Relaxed structures: Mg2SiS4

In Mg2SiS4, every Si atom was replaced by Ti, Ge or Sn. Each began in the structure of Mg2SiS4, and the atoms and the lattice relaxed within its symmetry.

Mg2SiS4 (P-3m1), relaxed in r2SCAN (VASP):
{"group": "P-3m1", "cell": {"a": 7.354, "c": 5.943}, "sites": [["Mg", "1a", 0, 0, 0], ["Mg", "3f", 0, 0.5, 0.5], ["S", "2d", "1/3", "2/3", 0.7387], ["S", "6i", 0.1792, 0.3584, 0.2401], ["Si", "2d", "1/3", "2/3", 0.092]]}

Mg2SiS4 (P-3m1), relaxed in LDA (GPAW):
{"group": "P-3m1", "cell": {"a": 7.24, "c": 5.887}, "sites": [["Mg", "1a", 0, 0, 0], ["Mg", "3f", 0, 0.5, 0.5], ["S", "2d", "1/3", "2/3", 0.7349], ["S", "6i", 0.1771, 0.3543, 0.2407], ["Si", "2d", "1/3", "2/3", 0.091]]}

Mg2TiS4 (P-3m1), relaxed in PBEsol (VASP):
{"group": "P-3m1", "cell": {"a": 7.391, "c": 6.073}, "sites": [["Mg", "1a", 0, 0, 0], ["Mg", "3f", 0, 0.5, 0.5], ["S", "2d", "1/3", "2/3", 0.7235], ["S", "6i", 0.1718, 0.3436, 0.2455], ["Ti", "2d", "1/3", "2/3", 0.0951]]}

Mg2GeS4 (P-3m1), relaxed in PBEsol (VASP):
{"group": "P-3m1", "cell": {"a": 7.365, "c": 6.027}, "sites": [["Ge", "2d", "1/3", "2/3", 0.0857], ["Mg", "1a", 0, 0, 0], ["Mg", "3f", 0, 0.5, 0.5], ["S", "2d", "1/3", "2/3", 0.7225], ["S", "6i", 0.1745, 0.349, 0.2455]]}

Mg2SnS4 (P-3m1), relaxed in PBEsol (VASP):
{"group": "P-3m1", "cell": {"a": 7.463, "c": 6.238}, "sites": [["Mg", "1a", 0, 0, 0], ["Mg", "3f", 0, 0.5, 0.5], ["S", "2d", "1/3", "2/3", 0.6978], ["S", "6i", 0.1674, 0.3348, 0.2532], ["Sn", "2d", "1/3", "2/3", 0.077]]}

Mg2SnS4 (P-3m1), relaxed in LDA (GPAW):
{"group": "P-3m1", "cell": {"a": 7.377, "c": 6.182}, "sites": [["Mg", "1a", 0, 0, 0], ["Mg", "3f", 0, 0.5, 0.5], ["S", "2d", "1/3", "2/3", 0.6975], ["S", "6i", 0.1666, 0.3333, 0.2539], ["Sn", "2d", "1/3", "2/3", 0.077]]}

Mg2GeS4 (P-3m1), held on the lattice of Mg2SiS4, relaxed in r2SCAN (VASP):
{"group": "P-3m1", "cell": {"a": 7.354, "c": 5.943}, "sites": [["Ge", "2d", "1/3", "2/3", 0.0868], ["Mg", "1a", 0, 0, 0], ["Mg", "3f", 0, 0.5, 0.5], ["S", "2d", "1/3", "2/3", 0.722], ["S", "6i", 0.1744, 0.3488, 0.2455]]}

Mg2GeS4 (P-3m1), held on the lattice of Mg2SiS4, relaxed in PBEsol (VASP):
{"group": "P-3m1", "cell": {"a": 7.321, "c": 5.932}, "sites": [["Ge", "2d", "1/3", "2/3", 0.0867], ["Mg", "1a", 0, 0, 0], ["Mg", "3f", 0, 0.5, 0.5], ["S", "2d", "1/3", "2/3", 0.7206], ["S", "6i", 0.1734, 0.3468, 0.2461]]}
